Relaxed structures: Sn3SiO8

In Sn3SiO8, a fraction x of the O atoms was replaced by Se. Every composition used one cell of 12 atoms with 8 of these sites, and the atoms and the lattice relaxed.

Sn3SiO8 (C222), relaxed in r2SCAN:
{"group": "C222", "cell": {"a": 5.469, "b": 9.745, "c": 5.5}, "sites": [["O", "4g", 0, 0.206, 0], ["O", "4h", 0, 0.3148, 0.5], ["O", "8l", 0.2362, 0.4657, 0.268], ["Si", "2c", 0, 0.5, 0.5], ["Sn", "2a", 0, 0, 0], ["Sn", "4k", 0.25, 0.25, 0.2598]]}

Sn3SiSeO7 (C2), unstable to distortion according to a learned potential, relaxed in PBEsol:
{"group": "C2", "cell": {"a": 5.924, "b": 9.458, "c": 6.059, "beta": 98.91}, "sites": [["O", "2a", 0, 0.2068, 0], ["O", "2b", 0, 0.3121, 0.5], ["O", "2b", 0, 0.6935, 0.5], ["O", "4c", 0.1908, 0.4741, 0.2844], ["O", "4c", 0.2397, 0.0377, 0.2878], ["Se", "2a", 0, 0.74, 0], ["Si", "2b", 0, 0.5044, 0.5], ["Sn", "2a", 0, 0.9969, 0], ["Sn", "4c", 0.2177, 0.2613, 0.2903]]}

Sn3SiSe5O3 (C2), unstable to distortion according to a learned potential, relaxed in PBEsol:
{"group": "C2", "cell": {"a": 7.527, "b": 10.707, "c": 6.964, "beta": 93.48}, "sites": [["O", "2b", 0, 0.7088, 0.5], ["O", "4c", 0.1848, 0.9458, 0.7942], ["Se", "2a", 0, 0.2105, 0], ["Se", "2a", 0, 0.7189, 0], ["Se", "2b", 0, 0.3365, 0.5], ["Se", "4c", 0.2133, 0.0388, 0.3574], ["Si", "2b", 0, 0.5541, 0.5], ["Sn", "2a", 0, 0.9652, 0], ["Sn", "4c", 0.2337, 0.7683, 0.7337]]}

Sn3SiSe6O2 (C222), unstable to distortion according to a learned potential, relaxed in PBEsol:
{"group": "C222", "cell": {"a": 6.953, "b": 9.495, "c": 7.584}, "sites": [["O", "4h", 0, 0.318, 0.5], ["Se", "4g", 0, 0.2845, 0], ["Se", "8l", 0.2381, 0.0239, 0.7147], ["Si", "2c", 0, 0.5, 0.5], ["Sn", "2a", 0, 0, 0], ["Sn", "4k", 0.25, 0.25, 0.3181]]}

Sn3SiSe8 (C222), unstable to distortion according to a learned potential, relaxed in PBEsol:
{"group": "C222", "cell": {"a": 7.763, "b": 10.483, "c": 7.785}, "sites": [["Se", "4g", 0, 0.2422, 0], ["Se", "4h", 0, 0.2795, 0.5], ["Se", "8l", 0.2395, 0.4932, 0.2651], ["Si", "2c", 0, 0.5, 0.5], ["Sn", "2a", 0, 0, 0], ["Sn", "4k", 0.25, 0.25, 0.2548]]}
